Relaxed structures: In5BiTe9

In In5BiTe9, every Te atom was replaced by S or Se. Each began in the structure of In5BiTe9, and the atoms and the lattice relaxed within its symmetry.

In5BiTe9 (Cm), relaxed in r2SCAN+D3(BJ) (VASP):
{"group": "Cm", "cell": {"a": 7.526, "b": 12.711, "c": 10.463, "beta": 103.45}, "sites": [["Bi", "2a", 0.4021, 0, 0.1904], ["In", "2a", 0.0967, 0.5, 0.8125], ["In", "4b", 0.0691, 0.1667, 0.7941], ["In", "4b", 0.3993, 0.3344, 0.1967], ["Te", "2a", 0.0032, 0, 0.9927], ["Te", "2a", 0.2183, 0, 0.6677], ["Te", "2a", 0.292, 0.5, 0.3528], ["Te", "4b", 0.0476, 0.3249, 0.0017], ["Te", "4b", 0.1997, 0.3338, 0.6521], ["Te", "4b", 0.2781, 0.1672, 0.3473]]}

In5BiTe9 (Cm), relaxed in rev-vdW-DF2 (VASP) (doubtful: this method may have relaxed the cell to another structure than the given one):
{"group": "Cm", "cell": {"a": 7.5, "b": 13.013, "c": 10.028, "beta": 104.5}, "sites": [["Bi", "2a", 0.0997, 0.5, 0.8005], ["In", "2a", 0.4008, 0, 0.2035], ["In", "4b", 0.1005, 0.1665, 0.8], ["In", "4b", 0.4014, 0.3336, 0.2025], ["Te", "2a", 0.0157, 0, 0.0046], ["Te", "2a", 0.2051, 0, 0.6334], ["Te", "2a", 0.2863, 0.5, 0.3575], ["Te", "4b", 0.2143, 0.3306, 0.6342], ["Te", "4b", 0.287, 0.1672, 0.3599], ["Te", "4b", 0.4931, 0.1733, 0.0036]]}

In5BiS9 (Cm), relaxed in rev-vdW-DF2 (VASP):
{"group": "Cm", "cell": {"a": 6.762, "b": 11.514, "c": 9.241, "beta": 103.83}, "sites": [["Bi", "2a", 0.4003, 0, 0.1945], ["In", "2a", 0.1059, 0.5, 0.8073], ["In", "4b", 0.0776, 0.1709, 0.7911], ["In", "4b", 0.4011, 0.3332, 0.1969], ["S", "2a", 0.225, 0, 0.6809], ["S", "2a", 0.2893, 0.5, 0.3462], ["S", "2a", 0.4774, 0.5, 0.9957], ["S", "4b", 0.0362, 0.3182, 0.9999], ["S", "4b", 0.2078, 0.3346, 0.6538], ["S", "4b", 0.2784, 0.1684, 0.346]]}

In5BiSe9 (Cm), relaxed in rev-vdW-DF2 (VASP):
{"group": "Cm", "cell": {"a": 7.057, "b": 11.988, "c": 9.652, "beta": 103.79}, "sites": [["Bi", "2a", 0.4011, 0, 0.1949], ["In", "2a", 0.1023, 0.5, 0.808], ["In", "4b", 0.0748, 0.1689, 0.791], ["In", "4b", 0.4005, 0.3334, 0.1985], ["Se", "2a", 0.2208, 0, 0.669], ["Se", "2a", 0.2917, 0.5, 0.3536], ["Se", "2a", 0.4886, 0.5, 0.9934], ["Se", "4b", 0.0397, 0.3217, 0.0007], ["Se", "4b", 0.2033, 0.3342, 0.6485], ["Se", "4b", 0.2795, 0.1679, 0.352]]}
